Magnetic moments of K3Ni2Nb3O12 (P31m)

The starting structure is that of K3B2Nb3O12 (P31m), with B replaced by Ni.

VASP relaxed the atoms and the lattice in PBE+U, with PBE PAW potentials (O, K_sv, Ni_pv, Nb_pv), a 520 eV cutoff, Gaussian smearing of 0.05 eV, U = 6.2 eV on Ni d and 3×3×6 k-points along the computed cell's own vectors. r2SCAN was run once at that geometry, with no U, from the same starting spins. The spins are collinear and spin–orbit coupling is left out, so no moment has an orbital part. An atom's moment is the part within a sphere round it, so the atoms' moments needn't add up to the cell's. In a test, such moments on V to Ni lay typically 0.2 to 0.4 μB from measured ordered moments. In a test, a search of spin orders like the one below ended with antiparallel spins for three in four known antiferromagnets, and with parallel ones for seven in eight ferromagnets.

Computing times, on virtual CPUs of a shared server
Method | k-points | Work | Runs | Total CPU time
PBE+U (VASP) | 3×3×6 | 1 cell of 20 atoms, relaxed | 14 | 11 h
r2SCAN (VASP) | 3×3×6 | 1 cell of 20 atoms, fixed geometry | 1 | 54 min
A total includes any relaxation, mostly from another method's geometry, and further runs for band edges, spin states, other properties or references, whose cells and meshes can differ.

A machine-learned potential finds that the relaxed structure, once disturbed, distorts and gains about 19 meV per atom or more. In a metal, r2SCAN tends to overstate moments. The PBE+U formation energy is against the pure elements, each relaxed by the same method but with no U on Ni. It includes the fitted corrections of Wang et al. (2021) that the Materials Project uses: −0.687 eV for each O and −2.541 eV for each Ni. In a test on known compounds, such values lay typically 0.05 eV per atom from measured enthalpies, and over 0.18 in one case of ten. It doesn't show whether the crystal is stable against other compounds.

The crystal is trigonal (P31m). Its 20-atom cell in extended XYZ format, in Å:
20
Lattice="9.6153 0 0 -4.8076 8.3271 0 0 0 4.0475" pbc="T T T"
O 2.296 0 1.956
O -1.194 6.889 3.906
O -0.561 3.849 3.906
O 7.991 0 3.983
O 6.563 2.411 3.906
O 1.755 5.917 3.906
O -3.996 6.921 3.983
O 0.812 1.406 3.983
O 4.246 4.478 3.906
O 3.66 6.339 1.956
O 3.614 1.438 3.906
O -1.148 1.988 1.956
K -2.985 5.17 2.127
K 5.97 0 2.127
K 1.823 3.157 2.127
Ni 0 5.551 0.007
Ni 4.808 2.776 0.007
Nb 2.229 0 0.056
Nb 3.693 6.397 0.056
Nb -1.114 1.93 0.056

Spin moments in μB, in the same order of atoms:
PBE+U: 0.18 0.24 0.24 0.07 0.24 0.24 0.07 0.07 0.24 0.18 0.24 0.18 0.00 0.00 0.00 1.78 1.78 −0.03 −0.03 −0.03
r2SCAN: 0.11 0.33 0.33 0.06 0.33 0.33 0.06 0.06 0.33 0.11 0.33 0.11 0.00 0.00 0.00 1.72 1.72 −0.03 −0.03 −0.03

Property | Method and value
Net spin moment of the 20-atom cell | PBE+U gives 6.00 μB, r2SCAN gives 6.01 μB
Formation energy | PBE+U gives −2.213 eV/atom
Volume | PBE+U gives 16.20 Å³ per atom

In PBE+U the state given has parallel spins, and no gap or one of under 0.1 eV. Its spins started with sizes of 1 μB on Ni and 0.6 μB on Nb. The crystal was first relaxed from a start with parallel spins, and one other pattern of signs was then tried at that geometry. The first state is the one given. The other had antiparallel spins that cancel, and lay 10 meV per atom of Ni above it. So small a difference leaves the true order open. The relaxation kept the symmetry of the atoms and their starting spins. Any distortions of under 0.02 Å were then averaged out.